NbMoCu2Al4 (P-4m2)

The starting structure is that of NbMoAl6 (P4/mmm), with 1/3 of the Al replaced by Cu in one ordered arrangement.

Our DFT code relaxed the cell in r2SCAN, with our DFT code's soft PAW datasets, plane waves to 500 eV, Gaussian smearing of 0.1 eV. A copy was also relaxed with the hybrid HSE06 (our DFT code) and PBEsol (our DFT code).

Computing times, on virtual CPUs of a shared AMD EPYC server
Method | k-points | One run
r2SCAN (our DFT code) | 10×10×4 | 81 s on 1 CPU
PBEsol (our DFT code) | 10×10×4 | 45 s on 1 CPU
MS-PBEl (VASP) | 10×10×4 | not given
r2SCAN+SOC (our DFT code) | 10×10×4 | 2.3 min on 1 CPU
HSE06 (our DFT code) | 8×8×3 | 96 s on 2 CPUs
HSE12s (our DFT code) | 8×8×3 | 95 s on 2 CPUs
One run is the wall time to compute the 8-atom cell from scratch, at fixed geometry with those k-points, plus any analysis of its bands, orbitals and charges, which differs between methods.

The resistivity is only the part that phonons cause in a perfect, ordered crystal, by the Boltzmann equation with harmonic phonons and no thermal expansion. In tests, half of 74 compounds measured 1.1 to 2 times r2SCAN's value, or 1.2 to 2.1 times PBEsol's, in part from their defects. A quarter measured more, carbides often several times as much, and a few about a third less than was computed. The mean over directions is the inverse of the mean conductivity, and is near a polycrystal's value. HSE06 tends to make a metal's bands too wide and its moments too large, so a GGA is often nearer to measurement.

data_NbMoCu2Al4
_symmetry_space_group_name_H-M 'P-4m2'
_symmetry_Int_Tables_number 115
_cell_length_a 3.671
_cell_length_b 3.671
_cell_length_c 8.657
_cell_angle_alpha 90
_cell_angle_beta 90
_cell_angle_gamma 90
loop_
_atom_site_label
_atom_site_fract_x
_atom_site_fract_y
_atom_site_fract_z
Al1 0.5 0.5 0
Al2 0 0 0.5
Al3 0 0.5 0.2459
Cu1 0.5 0 0.2464
Nb1 0.5 0.5 0.5
Mo1 0 0 0

Property | Method and value
Formation energy (eV/atom) | r2SCAN gives −0.181, HSE06 gives −0.181, PBEsol gives −0.161
Volume per atom (Å³) | r2SCAN gives 14.58, HSE06 gives 14.68, PBEsol gives 14.44
Resistivity from phonons at 300 K (mean over directions), in μΩ cm | r2SCAN gives 50.4, PBEsol gives 47.9
Bulk modulus (GPa) | PBEsol gives 147

It has no band gap in r2SCAN. It has none in HSE06 or HSE12s either.

At 0 K, r2SCAN finds no imaginary vibration in a supercell of 256 atoms.